Relaxed structures: CdSnSb2

A uniaxial stress strained CdSnSb2 along [1-100]. Positive strain is tensile. Indices refer to the conventional cell of the ordered crystal (R3m). The atoms and the rest of the lattice relaxed, so that the only stress is the imposed one.

CdSnSb2 (R3m), -0.75% uniaxial strain along [1-100], relaxed in PBEsol:
{"group": "Cm", "cell": {"a": 7.948, "b": 4.641, "c": 7.882, "beta": 109.44}, "sites": [["Cd", "2a", 0.0079, 0.5, 0.526], ["Sb", "2a", 0.3694, 0.5, 0.6052], ["Sb", "2a", 0.3798, 0, 0.1388], ["Sn", "2a", 0.4929, 0.5, 0.9801]]}

CdSnSb2 (R3m), +0.75% uniaxial strain along [1-100], relaxed in PBEsol:
{"group": "Cm", "cell": {"a": 8.068, "b": 4.602, "c": 7.893, "beta": 110.11}, "sites": [["Cd", "2a", 0.4902, 0, 0.473], ["Sb", "2a", 0.1207, 0.5, 0.8615], ["Sb", "2a", 0.133, 0, 0.3958], ["Sn", "2a", 0.006, 0, 0.0197]]}

CdSnSb2 (R3m), +1.5% uniaxial strain along [1-100], relaxed in PBEsol:
{"group": "Cm", "cell": {"a": 8.128, "b": 4.582, "c": 7.9, "beta": 110.45}, "sites": [["Cd", "2a", 0.0109, 0.5, 0.5275], ["Sb", "2a", 0.366, 0.5, 0.6037], ["Sb", "2a", 0.3788, 0, 0.1383], ["Sn", "2a", 0.4943, 0.5, 0.9804]]}

CdSnSb2 (R3m), +1.5% uniaxial strain along [1-100], other dimensions held, relaxed in PBEsol:
{"group": "Cm", "cell": {"a": 8.128, "b": 4.623, "c": 7.901, "beta": 110.05}, "sites": [["Cd", "2a", 0.4891, 0, 0.4722], ["Sb", "2a", 0.1217, 0.5, 0.862], ["Sb", "2a", 0.133, 0, 0.3962], ["Sn", "2a", 0.0062, 0, 0.0196]]}
